Crystal record: In4GaSb4As (Imm2)

This crystal was built from In4GaP5 (Imm2; itself made from InP by substitution) by replacing P by As, then replacing 80% of the As by Sb in an ordered pattern.

How was it computed?
VASP relaxed the cell in r2SCAN, with PBE PAW potentials (Ga_d, As, In_d, Sb), a 450 eV cutoff, Gaussian smearing of 0.02 eV. A copy was also relaxed with PBEsol (VASP) and the machine-learned potential SevenNet-0.

Computing times, on virtual CPUs of a shared server
Method | k-points | One run
r2SCAN (VASP) | 6×6×6 | 2 min on 8 CPUs
PBEsol (VASP) | 6×6×6 | 3 min on 2 CPUs
SCAN (VASP) | 6×6×6 | 23 min on 4 CPUs
PBEsol0 (VASP) | 3×3×3 | 12 min on 8 CPUs
SevenNet-0 | n/a | under 1 s on 1 CPU
One run is the wall time to compute the 10-atom cell from scratch, at fixed geometry with those k-points, plus any analysis of its bands, orbitals and charges, which differs between methods.

A review of the runs doubts the band gap from PBEsol0 (VASP), as the run may have ended in a false, metastable or unconverged electronic or spin state.

Where are the atoms?
Orthorhombic, Imm2 (No. 44), with a = 4.515 Å, b = 22.667 Å, c = 6.355 Å
As 2b (1/2, 0, 0.224)
Sb 4d (0, 0.0922, 0.759), 4d (0, 0.3032, 0.757)
Ga 2a (0, 0, 0.019)
In 4d (0, 0.4097, 0.992), 4d (0, 0.1981, 0.995)

Ga has 2 As at 2.61 and 2 Sb at 2.67 Å.

What does the calculation predict?
Formation energy (eV/atom): r2SCAN gives −0.244, PBEsol gives −0.085, SevenNet-0 gives −0.134
Volume per atom (Å³): r2SCAN gives 32.52, PBEsol gives 32.03, SevenNet-0 gives 33.74
Bulk modulus (GPa): SevenNet-0 gives 38

It has no band gap in r2SCAN.

What is known of its stability?
At 0 K, SevenNet-0 finds no imaginary vibration in a supercell of 40 atoms. Its r2SCAN energy of mixing from In4GaAs5 and In4GaSb5 in the Imm2 structure is +23 meV/atom.